Relaxed structures: Pb2STe

In Pb2STe, every Pb atom was replaced by Ge, Cd or Sn. Each began in the structure of Pb2STe, and the atoms and the lattice relaxed within its symmetry.

Pb2STe (Amm2), unstable to distortion according to a learned potential, relaxed in r2SCAN+rVV10 (VASP):
{"group": "Amm2", "cell": {"a": 4.533, "b": 4.362, "c": 12.164}, "sites": [["Pb", "2a", 0, 0, 0.1402], ["Pb", "2b", 0.5, 0, 0.8746], ["S", "2a", 0, 0, 0.3599], ["Te", "2b", 0.5, 0, 0.6254]]}

Pb2STe (Amm2), unstable to distortion according to a learned potential, relaxed in rev-vdW-DF2 (VASP):
{"group": "Amm2", "cell": {"a": 4.563, "b": 4.348, "c": 12.147}, "sites": [["Pb", "2a", 0, 0, 0.1414], ["Pb", "2b", 0.5, 0, 0.8747], ["S", "2a", 0, 0, 0.3632], ["Te", "2b", 0.5, 0, 0.6206]]}

Ge2STe (Amm2), unstable to distortion according to a learned potential, relaxed in r2SCAN+rVV10 (VASP):
{"group": "Amm2", "cell": {"a": 4.089, "b": 4.056, "c": 11.573}, "sites": [["Ge", "2a", 0, 0, 0.1542], ["Ge", "2b", 0.5, 0, 0.8616], ["S", "2a", 0, 0, 0.3562], ["Te", "2b", 0.5, 0, 0.628]]}

Ge2STe (Amm2), unstable to distortion according to a learned potential, relaxed in rev-vdW-DF2 (VASP):
{"group": "Amm2", "cell": {"a": 4.123, "b": 4.068, "c": 11.531}, "sites": [["Ge", "2a", 0, 0, 0.153], ["Ge", "2b", 0.5, 0, 0.8634], ["S", "2a", 0, 0, 0.3584], ["Te", "2b", 0.5, 0, 0.6253]]}

Cd2STe (Amm2), unstable to distortion according to a learned potential, relaxed in r2SCAN+rVV10 (VASP):
{"group": "Amm2", "cell": {"a": 3.992, "b": 3.93, "c": 13.247}, "sites": [["Cd", "2a", 0, 0, 0.1714], ["Cd", "2b", 0.5, 0, 0.8466], ["S", "2a", 0, 0, 0.3659], ["Te", "2b", 0.5, 0, 0.6161]]}

Cd2STe (Amm2), unstable to distortion according to a learned potential, relaxed in rev-vdW-DF2 (VASP):
{"group": "Amm2", "cell": {"a": 3.993, "b": 3.925, "c": 13.286}, "sites": [["Cd", "2a", 0, 0, 0.1728], ["Cd", "2b", 0.5, 0, 0.8479], ["S", "2a", 0, 0, 0.3672], ["Te", "2b", 0.5, 0, 0.6121]]}

Sn2STe (Amm2), unstable to distortion according to a learned potential, relaxed in r2SCAN+rVV10 (VASP):
{"group": "Amm2", "cell": {"a": 4.336, "b": 4.346, "c": 11.888}, "sites": [["S", "2a", 0, 0, 0.647], ["Sn", "2a", 0, 0, 0.8619], ["Sn", "2b", 0.5, 0, 0.1234], ["Te", "2b", 0.5, 0, 0.3678]]}

Sn2STe (Amm2), unstable to distortion according to a learned potential, relaxed in rev-vdW-DF2 (VASP):
{"group": "Amm2", "cell": {"a": 4.371, "b": 4.348, "c": 11.847}, "sites": [["S", "2a", 0, 0, 0.356], ["Sn", "2a", 0, 0, 0.1382], ["Sn", "2b", 0.5, 0, 0.8775], ["Te", "2b", 0.5, 0, 0.6283]]}

Sn2STe (Amm2), held on the lattice of Pb2STe, relaxed in r2SCAN+rVV10 (VASP):
{"group": "Amm2", "cell": {"a": 4.533, "b": 4.362, "c": 12.166}, "sites": [["S", "2a", 0, 0, 0.3526], ["Sn", "2a", 0, 0, 0.143], ["Sn", "2b", 0.5, 0, 0.8712], ["Te", "2b", 0.5, 0, 0.6332]]}

Sn2STe (Amm2), held on the lattice of Pb2STe, relaxed in rev-vdW-DF2 (VASP):
{"group": "Amm2", "cell": {"a": 4.561, "b": 4.349, "c": 12.147}, "sites": [["S", "2a", 0, 0, 0.3557], ["Sn", "2a", 0, 0, 0.1432], ["Sn", "2b", 0.5, 0, 0.8719], ["Te", "2b", 0.5, 0, 0.6293]]}
